Crystal record: Hg4SnSeTe4 (R3m)

This crystal was derived from Pb4SnSeTe4 (R3m; itself made from SnGe4SeTe4 by substitution) by replacing Pb by Hg.

How was it computed?
Structure relaxed by PBEsol in the program VASP. Relaxed separately: the machine-learned potential PET-OMAD-S.

Computing times, on virtual CPUs of a shared server
Method | k-points | One run
PBEsol (VASP) | 9×9×9 | 3.5 min on 6 CPUs
r2SCAN (VASP) | 9×9×9 | 13 min on 8 CPUs
PET-OMAD-S | n/a | under 1 s on 1 CPU
One run is the wall time to compute the 10-atom cell from scratch, at fixed geometry with those k-points, plus any analysis of its bands, orbitals and charges, which differs between methods.

A machine-learned potential finds that this structure, once disturbed, distorts and gains at least 78 meV per atom. The density of states is a broadened average over interpolated bands, and can be 20% or more from the value at the Fermi level itself.

Where are the atoms?
The crystal is trigonal (R3m). Its primitive cell in POSCAR format:
Hg4SnSeTe4
1.0
-4.2368 0 0
2.1184 -3.6692 0
2.1184 1.2231 17.3038
Se Sn Te Hg
1 1 4 4
Direct
0.2021 0.101 0.3031
0.8074 0.4037 0.2111
0.9968 0.4984 0.4952
0.7991 0.8995 0.6986
0.6015 0.3008 0.9023
0.4034 0.7017 0.1051
0.5992 0.7996 0.3988
0.3985 0.1993 0.5978
0.1995 0.5998 0.7992
0.9994 0.9997 0.9991

What does the calculation predict?
Property | Method and value
Formation energy (eV/atom) | PBEsol gives −0.138, PET-OMAD-S gives −0.136
Volume per atom (Å³) | PBEsol gives 26.90, PET-OMAD-S gives 26.75
Density of states at E_F (states/eV per atom) | PBEsol gives 0.36

It has no band gap in PBEsol. With 11×11×11 k-points in place of 9×9×9, PBEsol gives a density of states at E_F of 0.44 states/eV per atom.

What is known of its stability?
At 0 K, PET-OMAD-S finds a vibration that is very soft or unstable.